Relaxed structures: LaSc2NO2

One point defect at a time was put into LaSc2NO2: La vacancy; C interstitial. The perfect cell has 54 atoms. Its lattice was held, and the atoms relaxed.

A neutral La vacancy in LaSc2NO2 (P-3m1), 54-atom cell, relaxed in r2SCAN:
{"group": "R-3m", "cell": {"a": 9.714, "c": 25.577}, "sites": [["La", "6c", 0, 0, 0.3332], ["La", "18f", 0, 0.329, 0], ["N", "3b", 0, 0, 0.5], ["N", "6c", 0, 0, 0.1671], ["N", "18g", 0, 0.3334, 0.5], ["O", "18h", 0.1067, 0.5533, 0.4051], ["O", "18h", 0.1077, 0.5538, 0.7396], ["O", "18h", 0.1108, 0.5554, 0.0718], ["Sc", "18h", 0.1095, 0.2191, 0.8833], ["Sc", "18h", 0.1102, 0.5551, 0.8836], ["Sc", "18h", 0.111, 0.2219, 0.5497]]}

A neutral La vacancy in LaSc2NO2 (P-3m1), 54-atom cell, relaxed in PBEsol:
{"group": "R-3m", "cell": {"a": 9.654, "c": 25.183}, "sites": [["La", "6c", 0, 0, 0.3334], ["La", "18f", 0, 0.3282, 0], ["N", "3b", 0, 0, 0.5], ["N", "6c", 0, 0, 0.167], ["N", "18g", 0, 0.3334, 0.5], ["O", "18h", 0.1072, 0.5536, 0.4036], ["O", "18h", 0.1083, 0.5541, 0.7376], ["O", "18h", 0.1106, 0.5553, 0.07], ["Sc", "18h", 0.1097, 0.2193, 0.8835], ["Sc", "18h", 0.1104, 0.5552, 0.8837], ["Sc", "18h", 0.1109, 0.2218, 0.5499]]}

A neutral C interstitial in LaSc2NO2 (P-3m1), 54-atom cell, relaxed in r2SCAN:
55
Lattice="9.7142 0 0 -4.8571 -8.4128 0 0 -5.6085 -8.5255" pbc="T T T"
La 4.847 -8.431 -8.516
La 3.217 -5.608 -8.516
O 4.712 -10.247 -6.811
O 1.578 -4.817 -6.811
O 7.916 -4.777 -6.764
O -1.634 -10.291 -6.662
O 1.57 -10.29 -6.71
O -0.031 -7.517 -6.71
O 3.21 -7.494 -6.689
O 6.438 -7.522 -6.683
O 4.8 -4.685 -6.683
Sc 9.507 -3.859 -5.744
Sc 3.203 -9.379 -5.579
Sc 1.574 -6.558 -5.579
Sc 4.826 -6.561 -5.561
Sc -3.269 -9.42 -5.508
Sc -0.026 -9.362 -5.524
Sc -1.667 -6.609 -5.55
Sc 3.16 -3.73 -5.508
Sc 6.395 -3.748 -5.55
C -3.685 -11.475 -4.672
N 1.608 -8.419 -4.296
N 4.839 -8.445 -4.285
N -0.098 -5.699 -4.321
N 3.201 -5.608 -4.285
N 6.43 -5.635 -4.277
N 7.968 -2.844 -4.321
N -1.592 -8.379 -4.248
N 4.899 -2.798 -4.248
N 2.041 -2.56 -3.848
Sc 4.865 -10.332 -3.07
Sc 1.58 -4.642 -3.07
Sc 1.649 -10.308 -3.024
Sc 3.211 -7.493 -3.012
Sc 6.461 -7.495 -2.992
Sc -0.007 -7.439 -3.024
Sc 4.835 -4.678 -2.992
Sc 8.064 -4.692 -3.05
Sc -1.445 -10.182 -2.814
O 3.232 -9.375 -1.895
O 4.825 -6.562 -1.882
O -1.647 -6.538 -1.862
O 1.592 -6.535 -1.895
O -0.034 -3.759 -1.9
O 6.467 -3.766 -1.862
O -3.254 -9.257 -1.783
O 0.12 -9.278 -1.809
O 3.309 -3.798 -1.783
La 4.819 -8.449 -0.059
La 3.187 -5.623 -0.059
La -0.03 -5.624 -0.023
La 6.431 -5.635 -0.011
La 1.605 -2.812 -0.034
La 8.067 -2.823 -0.023
La 6.446 -0.017 -0.025

A neutral C interstitial in LaSc2NO2 (P-3m1), 54-atom cell, relaxed in PBEsol:
55
Lattice="9.6543 0 0 -4.8272 -8.3609 0 0 -5.5739 -8.3945" pbc="T T T"
La 4.818 -8.378 -8.386
La 3.199 -5.573 -8.386
O 4.695 -10.192 -6.735
O 1.566 -4.773 -6.735
O 7.869 -4.747 -6.698
O -1.626 -10.229 -6.604
O 1.563 -10.227 -6.645
O -0.03 -7.468 -6.645
O 6.402 -7.473 -6.618
O 3.192 -7.447 -6.625
O 4.774 -4.654 -6.618
Sc 9.431 -3.845 -5.66
Sc 3.185 -9.32 -5.497
Sc -1.658 -6.567 -5.47
Sc 1.566 -6.517 -5.497
Sc 4.794 -6.522 -5.477
Sc 6.356 -3.726 -5.47
Sc -3.246 -9.35 -5.433
Sc -0.021 -9.302 -5.449
Sc 3.152 -3.71 -5.433
C -3.668 -11.408 -4.601
N -0.093 -5.658 -4.254
N 7.926 -2.826 -4.254
N 1.598 -8.367 -4.233
N 4.809 -8.392 -4.218
N -1.585 -8.331 -4.186
N 3.182 -5.574 -4.218
N 6.391 -5.6 -4.209
N 4.865 -2.781 -4.186
N 2.03 -2.544 -3.794
Sc 4.824 -10.263 -3.01
Sc 1.638 -10.243 -2.971
Sc -0.006 -7.395 -2.971
Sc 3.193 -7.446 -2.964
Sc 8.012 -4.664 -2.994
Sc 1.569 -4.625 -3.01
Sc 6.421 -7.448 -2.941
Sc 4.805 -4.65 -2.941
Sc -1.424 -10.112 -2.774
O 3.208 -9.318 -1.827
O -1.637 -6.499 -1.795
O 1.58 -6.497 -1.827
O 4.794 -6.522 -1.813
O -0.032 -3.734 -1.827
O 6.425 -3.742 -1.795
O -3.234 -9.213 -1.726
O 0.116 -9.223 -1.746
O 3.277 -3.768 -1.726
La 4.787 -8.398 -0.057
La 3.166 -5.59 -0.057
La -0.031 -5.587 -0.022
La 6.393 -5.599 -0.011
La 1.594 -2.796 -0.031
La 8.018 -2.808 -0.022
La 6.406 -0.018 -0.026
